Relaxed structures: InAl2P2As

Films of InAl2P2As with (11-20) faces were cut to different thicknesses. Each has the bulk's composition, and bare surfaces. Indices refer to the conventional cell of the ordered crystal (P3m1). The in-plane lattice was held at the bulk's, and all atoms relaxed.

The (11-20) surface of InAl2P2As (P3m1), 4.0 Å film, relaxed in PBEsol (VASP):
12
Lattice="9.8647 0 0 0 6.934 0 0 0 15.0027" pbc="T T F"
As 8.78 5.618 6.032
P 5.631 1.003 6.427
P 2.451 3.223 6.404
In 0.112 3.642 7.238
Al 6.663 5.986 7.195
Al 3.491 1.331 7.292
Al 3.491 4.798 7.711
In 0.112 0.175 7.764
Al 6.663 2.519 7.808
P 5.631 4.47 8.575
P 2.451 6.69 8.599
As 8.78 2.151 8.971

The (11-20) surface of InAl2P2As (P3m1), 6.0 Å film, relaxed in PBEsol (VASP):
18
Lattice="9.8647 0 0 0 6.934 0 0 0 17.0055" pbc="T T F"
As 8.909 5.888 6.054
P 5.703 1.123 6.412
P 2.659 3.43 6.396
In 0.169 3.648 6.723
Al 6.627 5.966 6.92
Al 3.459 1.317 6.981
Al 6.317 2.116 8.503
As 8.79 2.19 8.503
Al 3.256 4.419 8.503
P 5.672 4.467 8.503
P 2.446 6.721 8.503
In 9.713 6.689 8.503
Al 3.459 1.317 10.025
Al 6.627 5.966 10.085
In 0.169 3.648 10.283
P 5.703 1.123 10.593
P 2.659 3.43 10.609
As 8.909 5.888 10.951

The (11-20) surface of InAl2P2As (P3m1), 8.0 Å film, relaxed in PBEsol (VASP):
24
Lattice="9.8647 0 0 0 6.934 0 0 0 19.0082" pbc="T T F"
As 8.87 5.858 5.953
P 5.729 1.138 6.449
P 2.648 3.425 6.414
In 0.174 3.71 6.818
Al 6.672 6.008 7.04
Al 3.52 1.373 7.122
In 9.825 6.8 8.242
Al 6.393 2.205 8.439
Al 3.27 4.489 8.427
As 8.844 2.239 8.565
P 5.668 4.513 8.563
P 2.508 6.779 8.575
P 5.668 1.046 10.445
P 2.508 3.312 10.434
As 8.844 5.706 10.443
Al 3.27 1.022 10.581
Al 6.393 5.672 10.569
In 9.825 3.333 10.767
Al 3.52 4.84 11.887
Al 6.672 2.541 11.968
In 0.174 0.243 12.19
P 5.729 4.605 12.559
P 2.648 6.892 12.595
As 8.87 2.391 13.056
